Orthorhombic Co2CuAg from first principles

Co2CuAg was built from CoAg (P-6m2; itself made from Ag by substitution) by replacing 50% of the Ag by Cu in an ordered pattern.

VASP relaxed the cell in LDA, with PBE PAW potentials (Co, Cu, Ag), a 500 eV cutoff, Gaussian smearing of 0.1 eV. That geometry also served for r2SCAN (VASP) and AM05 (Quantum ESPRESSO). A copy was also relaxed with the machine-learned potential SevenNet-l3i5.

Computing times, on virtual CPUs of a shared server
Method | k-points | One run
LDA (VASP) | 15×9×9 | not given
AM05 (Quantum ESPRESSO) | 15×9×9 | 2.9 min on 6 CPUs
r2SCAN (VASP) | 15×9×9 | not given
SevenNet-l3i5 | n/a | under 1 s on 1 CPU
One run is the wall time to compute the 4-atom cell from scratch, at fixed geometry with those k-points, plus any analysis of its bands, orbitals and charges, which differs between methods.

The density of states is a broadened average over interpolated bands, and can be 20% or more from the value at the Fermi level itself. The Fermi velocity is from interpolated bands, which at times puts it 10 to 20% too low. The spins were started parallel, and another order may lie lower.

data_Co2CuAg
_symmetry_space_group_name_H-M 'Pmm2'
_symmetry_Int_Tables_number 25
_cell_length_a 2.556
_cell_length_b 4.262
_cell_length_c 4.365
_cell_angle_alpha 90
_cell_angle_beta 90
_cell_angle_gamma 90
loop_
_atom_site_label
_atom_site_fract_x
_atom_site_fract_y
_atom_site_fract_z
Co1 0 0 0.0173
Co2 0.5 0 0.4829
Cu1 0 0.5 0.3342
Ag1 0.5 0.5 0.8323

Property | Method and value
Formation energy (eV/atom) | LDA gives 0.354, SevenNet-l3i5 gives 0.298
Spin moment per atom (μB) | LDA gives 0.74, r2SCAN gives 0.88, AM05 gives 0.84
Volume per atom (Å³) | LDA gives 11.89, SevenNet-l3i5 gives 13.07
Bulk modulus (GPa) | SevenNet-l3i5 gives 164
Density of states at E_F (states/eV per atom) | LDA gives 1.24, r2SCAN gives 0.51, AM05 gives 1.12
Mean Fermi velocity (10⁵ m/s) | LDA gives 2.4, r2SCAN gives 4.8, AM05 gives 2.6

It has no band gap in LDA, and the states at the Fermi level are mainly Co d.

At 0 K, SevenNet-l3i5 finds it unstable, with imaginary vibration in a supercell of 64 atoms (down to 77i cm⁻¹). In LDA it is unstable against its elements.